Hexagonal CaAgSb from first principles

This crystal was built from BaAgSb (P-6m2) by replacing Ba by Ca.

Method
VASP relaxed the cell in r2SCAN, with PBE PAW potentials (Ca_sv, Ag, Sb), a 520 eV cutoff, Gaussian smearing of 0.1 eV. A copy was also relaxed with PBEsol (Quantum ESPRESSO) and the machine-learned potential PET-MAD-S 1.6.

Computing times, on virtual CPUs of a shared Intel Xeon server
Method | k-points | One run
r2SCAN (VASP) | 7×7×2 | not given
r2SCAN (GPAW) | 7×7×2 | 2.8 min on 8 CPUs
PBEsol (Quantum ESPRESSO) | 7×7×2 | not given
HSE06 (VASP) | 10×10×4 | not given
PET-MAD-S 1.6 | n/a | under 1 s on 1 CPU
One run is the wall time to compute the 9-atom cell from scratch, at fixed geometry with those k-points, plus any analysis of its bands, orbitals and charges, which differs between methods. HSE06 (VASP) takes its exact exchange from every second k-point along each axis.

The density of states is a broadened average over interpolated bands, and can be 20% or more from the value at the Fermi level itself.

Structure
data_CaAgSb
_symmetry_space_group_name_H-M 'P-6m2'
_symmetry_Int_Tables_number 187
_cell_length_a 4.687
_cell_length_b 4.687
_cell_length_c 12.324
_cell_angle_alpha 90
_cell_angle_beta 90
_cell_angle_gamma 120
loop_
_atom_site_label
_atom_site_fract_x
_atom_site_fract_y
_atom_site_fract_z
Ag1 0.3333 0.6667 0.5
Ag2 0.6667 0.3333 0.1589
Sb1 0.6667 0.3333 0.5
Sb2 0.3333 0.6667 0.1762
Ca1 0 0 0
Ca2 0 0 0.3358

Properties
Property | r2SCAN | PBEsol | PET-MAD-S 1.6
Formation energy (eV/atom) | −0.762 | −0.673 | −0.760
Volume per atom (Å³) | 26.06 | 24.91 | 26.08
Bulk modulus (GPa) | n/a | n/a | 45
Density of states at E_F (states/eV per atom) | 0.15 | 0.20 | n/a
Shear modulus (GPa) | n/a | n/a | 25
Debye temperature from elasticity (K) | n/a | n/a | 235

It has no band gap in r2SCAN. It has none in HSE06 either.

Experiment
A sample of this composition has been made, with a cell that fits Pnma (Świątek, 2025).

Stability
At 0 K, local-orbital PBEsol in the program SIESTA finds it unstable, with imaginary vibration at the zone centre (down to 47i cm⁻¹).